Relaxed structures: MgSc2Zn

In MgSc2Zn, every Sc atom was replaced by Ti, Zr or Hf. Each began in the structure of MgSc2Zn, and the atoms and the lattice relaxed within its symmetry.

MgSc2Zn (P4mm), relaxed in vdW-DF2 (VASP):
{"group": "P4mm", "cell": {"a": 3.208, "c": 8.535}, "sites": [["Mg", "1a", 0, 0, 0.5615], ["Sc", "1a", 0, 0, 0.0063], ["Sc", "1b", 0.5, 0.5, 0.2837], ["Zn", "1b", 0.5, 0.5, 0.7817]]}

MgSc2Zn (P4mm), relaxed in WC (Quantum ESPRESSO):
{"group": "P4mm", "cell": {"a": 3.136, "c": 8.332}, "sites": [["Mg", "1a", 0, 0, 0.5688], ["Sc", "1a", 0, 0, 0.9996], ["Sc", "1b", 0.5, 0.5, 0.2822], ["Zn", "1b", 0.5, 0.5, 0.7825]]}

MgSc2Zn (P4mm), relaxed in r2SCAN+SOC (our DFT code):
{"group": "P4mm", "cell": {"a": 3.159, "c": 8.439}, "sites": [["Mg", "1a", 0, 0, 0.5713], ["Sc", "1a", 0, 0, 0.996], ["Sc", "1b", 0.5, 0.5, 0.2865], ["Zn", "1b", 0.5, 0.5, 0.7793]]}

MgSc2Zn (P4mm), relaxed in HSE06 (our DFT code):
{"group": "P4mm", "cell": {"a": 3.168, "c": 8.536}, "sites": [["Mg", "1a", 0, 0, 0.5669], ["Sc", "1a", 0, 0, 0.0007], ["Sc", "1b", 0.5, 0.5, 0.285], ["Zn", "1b", 0.5, 0.5, 0.7806]]}

MgSc2Zn (P4mm), relaxed in HSEsol+SOC (our DFT code):
{"group": "P4mm", "cell": {"a": 3.135, "c": 8.465}, "sites": [["Mg", "1a", 0, 0, 0.5678], ["Sc", "1a", 0, 0, 0.9997], ["Sc", "1b", 0.5, 0.5, 0.2845], ["Zn", "1b", 0.5, 0.5, 0.781]]}

MgTi2Zn (P4mm), relaxed in PBEsol (our DFT code):
{"group": "P4mm", "cell": {"a": 2.919, "c": 7.913}, "sites": [["Mg", "1a", 0, 0, 0.5549], ["Ti", "1a", 0, 0, 0.0216], ["Ti", "1b", 0.5, 0.5, 0.263], ["Zn", "1b", 0.5, 0.5, 0.7936]]}

MgTi2Zn (P4mm), relaxed in vdW-DF2 (VASP):
{"group": "P4mm", "cell": {"a": 2.979, "c": 8.164}, "sites": [["Mg", "1a", 0, 0, 0.5495], ["Ti", "1a", 0, 0, 0.0258], ["Ti", "1b", 0.5, 0.5, 0.2674], ["Zn", "1b", 0.5, 0.5, 0.7904]]}

MgTi2Zn (P4mm), relaxed in WC (Quantum ESPRESSO):
{"group": "P4mm", "cell": {"a": 2.912, "c": 7.944}, "sites": [["Mg", "1a", 0, 0, 0.5545], ["Ti", "1a", 0, 0, 0.0216], ["Ti", "1b", 0.5, 0.5, 0.2636], ["Zn", "1b", 0.5, 0.5, 0.7935]]}

MgTi2Zn (P4mm), relaxed in r2SCAN+SOC (our DFT code):
{"group": "P4mm", "cell": {"a": 2.976, "c": 7.804}, "sites": [["Mg", "1a", 0, 0, 0.5587], ["Ti", "1a", 0, 0, 0.0194], ["Ti", "1b", 0.5, 0.5, 0.2608], ["Zn", "1b", 0.5, 0.5, 0.7942]]}

MgTi2Zn (P4mm), relaxed in HSE06 (our DFT code):
{"group": "P4mm", "cell": {"a": 3.005, "c": 7.709}, "sites": [["Mg", "1a", 0, 0, 0.5575], ["Ti", "1a", 0, 0, 0.0218], ["Ti", "1b", 0.5, 0.5, 0.2578], ["Zn", "1b", 0.5, 0.5, 0.796]]}

MgTi2Zn (P4mm), relaxed in HSEsol+SOC (our DFT code):
{"group": "P4mm", "cell": {"a": 2.977, "c": 7.647}, "sites": [["Mg", "1a", 0, 0, 0.5583], ["Ti", "1a", 0, 0, 0.0209], ["Ti", "1b", 0.5, 0.5, 0.2576], ["Zn", "1b", 0.5, 0.5, 0.7963]]}

MgZr2Zn (P4mm), relaxed in PBEsol (our DFT code):
{"group": "P4mm", "cell": {"a": 3.077, "c": 8.384}, "sites": [["Mg", "1a", 0, 0, 0.566], ["Zn", "1b", 0.5, 0.5, 0.7779], ["Zr", "1a", 0, 0, 0.0084], ["Zr", "1b", 0.5, 0.5, 0.2808]]}

MgZr2Zn (P4mm), relaxed in vdW-DF2 (VASP):
{"group": "P4mm", "cell": {"a": 3.189, "c": 8.519}, "sites": [["Mg", "1a", 0, 0, 0.5636], ["Zn", "1b", 0.5, 0.5, 0.7739], ["Zr", "1a", 0, 0, 0.0116], ["Zr", "1b", 0.5, 0.5, 0.284]]}

MgZr2Zn (P4mm), relaxed in WC (Quantum ESPRESSO):
{"group": "P4mm", "cell": {"a": 3.079, "c": 8.383}, "sites": [["Mg", "1a", 0, 0, 0.5661], ["Zn", "1b", 0.5, 0.5, 0.7779], ["Zr", "1a", 0, 0, 0.0083], ["Zr", "1b", 0.5, 0.5, 0.2809]]}

MgZr2Zn (P4mm), relaxed in r2SCAN+SOC (our DFT code):
{"group": "P4mm", "cell": {"a": 3.127, "c": 8.378}, "sites": [["Mg", "1a", 0, 0, 0.5684], ["Zn", "1b", 0.5, 0.5, 0.7762], ["Zr", "1a", 0, 0, 0.0075], ["Zr", "1b", 0.5, 0.5, 0.281]]}

MgZr2Zn (P4mm), relaxed in HSE06 (our DFT code):
{"group": "P4mm", "cell": {"a": 3.201, "c": 8.133}, "sites": [["Mg", "1a", 0, 0, 0.5704], ["Zn", "1b", 0.5, 0.5, 0.7765], ["Zr", "1a", 0, 0, 0.0097], ["Zr", "1b", 0.5, 0.5, 0.2765]]}

MgZr2Zn (P4mm), relaxed in HSEsol+SOC (our DFT code):
{"group": "P4mm", "cell": {"a": 3.164, "c": 8.099}, "sites": [["Mg", "1a", 0, 0, 0.5705], ["Zn", "1b", 0.5, 0.5, 0.7767], ["Zr", "1a", 0, 0, 0.0088], ["Zr", "1b", 0.5, 0.5, 0.277]]}

MgHf2Zn (P4mm), relaxed in PBEsol (our DFT code):
{"group": "P4mm", "cell": {"a": 3.081, "c": 8.184}, "sites": [["Hf", "1a", 0, 0, 0.0125], ["Hf", "1b", 0.5, 0.5, 0.2756], ["Mg", "1a", 0, 0, 0.5649], ["Zn", "1b", 0.5, 0.5, 0.7801]]}

MgHf2Zn (P4mm), relaxed in vdW-DF2 (VASP):
{"group": "P4mm", "cell": {"a": 3.189, "c": 8.303}, "sites": [["Hf", "1a", 0, 0, 0.0163], ["Hf", "1b", 0.5, 0.5, 0.2775], ["Mg", "1a", 0, 0, 0.5629], ["Zn", "1b", 0.5, 0.5, 0.7765]]}

MgHf2Zn (P4mm), relaxed in WC (Quantum ESPRESSO):
{"group": "P4mm", "cell": {"a": 3.095, "c": 8.13}, "sites": [["Hf", "1a", 0, 0, 0.0118], ["Hf", "1b", 0.5, 0.5, 0.2753], ["Mg", "1a", 0, 0, 0.566], ["Zn", "1b", 0.5, 0.5, 0.78]]}

MgHf2Zn (P4mm), relaxed in r2SCAN+SOC (our DFT code):
{"group": "P4mm", "cell": {"a": 3.155, "c": 8.004}, "sites": [["Hf", "1a", 0, 0, 0.0105], ["Hf", "1b", 0.5, 0.5, 0.2729], ["Mg", "1a", 0, 0, 0.5696], ["Zn", "1b", 0.5, 0.5, 0.7801]]}

MgHf2Zn (P4mm), relaxed in HSE06 (our DFT code):
{"group": "P4mm", "cell": {"a": 3.199, "c": 7.966}, "sites": [["Hf", "1a", 0, 0, 0.0133], ["Hf", "1b", 0.5, 0.5, 0.2726], ["Mg", "1a", 0, 0, 0.5693], ["Zn", "1b", 0.5, 0.5, 0.7779]]}

MgHf2Zn (P4mm), relaxed in HSEsol+SOC (our DFT code):
{"group": "P4mm", "cell": {"a": 3.162, "c": 7.911}, "sites": [["Hf", "1a", 0, 0, 0.0122], ["Hf", "1b", 0.5, 0.5, 0.2725], ["Mg", "1a", 0, 0, 0.5696], ["Zn", "1b", 0.5, 0.5, 0.7787]]}

MgTi2Zn (P4mm), held on the lattice of MgSc2Zn, relaxed in r2SCAN (our DFT code):
{"group": "P4mm", "cell": {"a": 3.16, "c": 8.435}, "sites": [["Mg", "1a", 0, 0, 0.5638], ["Ti", "1a", 0, 0, 0.0187], ["Ti", "1b", 0.5, 0.5, 0.2405], ["Zn", "1b", 0.5, 0.5, 0.8102]]}

MgTi2Zn (P4mm), held on the lattice of MgSc2Zn, relaxed in PBEsol (our DFT code):
{"group": "P4mm", "cell": {"a": 3.132, "c": 8.359}, "sites": [["Mg", "1a", 0, 0, 0.5604], ["Ti", "1a", 0, 0, 0.0208], ["Ti", "1b", 0.5, 0.5, 0.2415], ["Zn", "1b", 0.5, 0.5, 0.8105]]}

MgTi2Zn (P4mm), held on the lattice of MgSc2Zn, relaxed in vdW-DF2 (VASP):
{"group": "P4mm", "cell": {"a": 3.209, "c": 8.534}, "sites": [["Mg", "1a", 0, 0, 0.5443], ["Ti", "1a", 0, 0, 0.0307], ["Ti", "1b", 0.5, 0.5, 0.2504], ["Zn", "1b", 0.5, 0.5, 0.8076]]}

MgTi2Zn (P4mm), held on the lattice of MgSc2Zn, relaxed in WC (Quantum ESPRESSO):
{"group": "P4mm", "cell": {"a": 3.136, "c": 8.332}, "sites": [["Mg", "1a", 0, 0, 0.5601], ["Ti", "1a", 0, 0, 0.0209], ["Ti", "1b", 0.5, 0.5, 0.242], ["Zn", "1b", 0.5, 0.5, 0.8101]]}

MgTi2Zn (P4mm), held on the lattice of MgSc2Zn, relaxed in r2SCAN+SOC (our DFT code):
{"group": "P4mm", "cell": {"a": 3.159, "c": 8.44}, "sites": [["Mg", "1a", 0, 0, 0.5644], ["Ti", "1a", 0, 0, 0.0184], ["Ti", "1b", 0.5, 0.5, 0.24], ["Zn", "1b", 0.5, 0.5, 0.8103]]}

MgTi2Zn (P4mm), held on the lattice of MgSc2Zn, relaxed in HSE06 (our DFT code):
{"group": "P4mm", "cell": {"a": 3.169, "c": 8.535}, "sites": [["Mg", "1a", 0, 0, 0.5594], ["Ti", "1a", 0, 0, 0.0232], ["Ti", "1b", 0.5, 0.5, 0.2363], ["Zn", "1b", 0.5, 0.5, 0.8143]]}

MgTi2Zn (P4mm), held on the lattice of MgSc2Zn, relaxed in HSEsol+SOC (our DFT code):
{"group": "P4mm", "cell": {"a": 3.135, "c": 8.464}, "sites": [["Mg", "1a", 0, 0, 0.5616], ["Ti", "1a", 0, 0, 0.0215], ["Ti", "1b", 0.5, 0.5, 0.2356], ["Zn", "1b", 0.5, 0.5, 0.8144]]}
